Relaxed structures: In3Al2As4Sb

Films of In3Al2As4Sb with (010) faces were cut to different thicknesses. Each has the bulk's composition, and bare surfaces. Indices refer to the conventional cell of the ordered crystal (Cm). The in-plane lattice was held at the bulk's, and all atoms relaxed.

The (010) surface of In3Al2As4Sb (Cm), 4.3 Å film, relaxed in PBEsol (GPAW):
20
Lattice="12.748 0.0003 0 -2.8126 9.9828 0 0 0 15.1303" pbc="T T F"
As 4.849 5.129 6.145
Sb -0.994 6.891 6.059
As 3.423 1.072 6.209
As 6.226 9.201 6.298
As 10.226 3.054 6.423
In 3.138 3.47 7.221
In 4.474 7.483 7.213
Al 10.047 5.313 7.343
In -1.137 9.419 7.259
Al 8.72 1.378 7.392
Al 0.94 6.37 7.738
Al 5.079 0.321 7.787
In -0.493 2.492 7.917
In 6.644 4.428 7.872
In 8.106 8.461 7.91
As 2.446 8.045 8.707
As 1.258 4.209 8.832
As 8.391 6.063 8.921
As 12.63 0.138 8.985
Sb 6.786 1.9 9.072

The (010) surface of In3Al2As4Sb (Cm), 6.4 Å film, relaxed in PBEsol (GPAW):
30
Lattice="12.748 0.0003 0 -2.8126 9.9828 0 0 0 17.2605" pbc="T T F"
As 5.01 5.091 6.208
Sb -0.655 6.758 6.194
As 6.446 9.072 6.248
As 3.693 0.97 6.346
As 10.517 2.993 6.265
Al 8.806 1.386 6.932
In 3.095 3.454 6.892
In 4.412 7.541 6.884
In -1.153 9.415 6.878
Al 10.055 5.265 7
As 12.573 0.144 8.63
Al 4.587 0.502 8.63
Sb 6.854 1.953 8.63
In 11.743 2.665 8.63
As 1.227 4.138 8.63
In 6.087 4.68 8.63
As 8.376 6.045 8.63
Al 0.515 6.52 8.63
As 2.491 8.083 8.63
In 7.581 8.628 8.63
Al 8.806 1.386 10.328
Al 10.055 5.265 10.261
In 3.095 3.454 10.368
In 4.412 7.541 10.377
In -1.153 9.415 10.382
As 3.693 0.97 10.915
As 10.517 2.993 10.995
As 6.446 9.072 11.013
As 5.01 5.091 11.053
Sb -0.655 6.758 11.066

The (010) surface of In3Al2As4Sb (Cm), 8.5 Å film, relaxed in PBEsol (GPAW):
40
Lattice="12.748 0.0003 0 -2.8126 9.9828 0 0 0 19.3908" pbc="T T F"
Sb -0.675 6.782 6.124
As 4.989 5.082 6.163
As 6.457 9.07 6.21
As 10.494 3.007 6.263
As 3.691 0.961 6.353
Al 8.858 1.354 7.021
In 3.161 3.425 7.034
In 4.494 7.514 6.992
In -1.097 9.387 7.044
Al 10.136 5.263 7.119
In 6.248 4.608 8.436
Al 0.641 6.488 8.438
Al 4.703 0.466 8.54
In 11.83 2.631 8.514
In 7.695 8.572 8.493
As 12.627 0.131 8.736
Sb 6.949 1.904 8.735
As 1.281 4.113 8.698
As 8.46 6.025 8.727
As 2.565 8.057 8.668
As 3.492 1.034 10.664
As 10.345 3.066 10.723
As 4.847 5.122 10.655
Sb -0.831 6.895 10.656
As 6.249 9.105 10.693
In 2.727 3.581 10.897
Al 9.671 5.457 10.851
In 4.05 7.622 10.877
Al 8.421 1.496 10.953
In -1.532 9.599 10.954
Al 5.169 0.271 12.272
In 6.684 4.395 12.347
In -0.473 2.523 12.399
Al 1.078 6.345 12.37
In 8.129 8.416 12.356
As 8.658 5.953 13.037
As 2.713 7.998 13.128
As 0.022 0.09 13.227
As 1.49 4.079 13.181
Sb 7.105 1.79 13.267
